Relaxed structures: In3GaN4

Biaxial strain was applied to In3GaN4 in the (0001) plane. Positive strain is tensile. The atoms and the rest of the lattice relaxed, so that the only stress is the imposed one.

In3GaN4 (P3m1), -1% biaxial strain in the (0001) plane, relaxed in PBEsol (VASP):
{"group": "P3m1", "cell": {"a": 3.413, "c": 22.636}, "sites": [["Ga", "1a", 0, 0, 0.1244], ["Ga", "1c", "2/3", "1/3", 0.7542], ["In", "1a", 0, 0, 0.3736], ["In", "1a", 0, 0, 0.6331], ["In", "1a", 0, 0, 0.8735], ["In", "1c", "2/3", "1/3", 0.0033], ["In", "1c", "2/3", "1/3", 0.2438], ["In", "1c", "2/3", "1/3", 0.5033], ["N", "1a", 0, 0, 0.2095], ["N", "1a", 0, 0, 0.4684], ["N", "1a", 0, 0, 0.7291], ["N", "1a", 0, 0, 0.9684], ["N", "1c", "2/3", "1/3", 0.0994], ["N", "1c", "2/3", "1/3", 0.3387], ["N", "1c", "2/3", "1/3", 0.5981], ["N", "1c", "2/3", "1/3", 0.8393]]}

In3GaN4 (P3m1), -0.5% biaxial strain in the (0001) plane, relaxed in PBEsol (VASP):
{"group": "P3m1", "cell": {"a": 3.431, "c": 22.559}, "sites": [["Ga", "1a", 0, 0, 0.1244], ["Ga", "1c", "2/3", "1/3", 0.7541], ["In", "1a", 0, 0, 0.3733], ["In", "1a", 0, 0, 0.6328], ["In", "1a", 0, 0, 0.8733], ["In", "1c", "2/3", "1/3", 0.0031], ["In", "1c", "2/3", "1/3", 0.2436], ["In", "1c", "2/3", "1/3", 0.503], ["N", "1a", 0, 0, 0.2098], ["N", "1a", 0, 0, 0.4686], ["N", "1a", 0, 0, 0.7292], ["N", "1a", 0, 0, 0.9686], ["N", "1c", "2/3", "1/3", 0.0996], ["N", "1c", "2/3", "1/3", 0.3389], ["N", "1c", "2/3", "1/3", 0.5982], ["N", "1c", "2/3", "1/3", 0.8395]]}

In3GaN4 (P3m1), +1% biaxial strain in the (0001) plane, other dimensions held, relaxed in PBEsol (VASP):
{"group": "P3m1", "cell": {"a": 3.482, "c": 22.483}, "sites": [["Ga", "1a", 0, 0, 0.1243], ["Ga", "1c", "2/3", "1/3", 0.754], ["In", "1a", 0, 0, 0.3728], ["In", "1a", 0, 0, 0.6321], ["In", "1a", 0, 0, 0.8727], ["In", "1c", "2/3", "1/3", 0.0025], ["In", "1c", "2/3", "1/3", 0.2431], ["In", "1c", "2/3", "1/3", 0.5024], ["N", "1a", 0, 0, 0.2105], ["N", "1a", 0, 0, 0.4691], ["N", "1a", 0, 0, 0.7294], ["N", "1a", 0, 0, 0.9691], ["N", "1c", "2/3", "1/3", 0.0998], ["N", "1c", "2/3", "1/3", 0.3394], ["N", "1c", "2/3", "1/3", 0.5987], ["N", "1c", "2/3", "1/3", 0.8401]]}
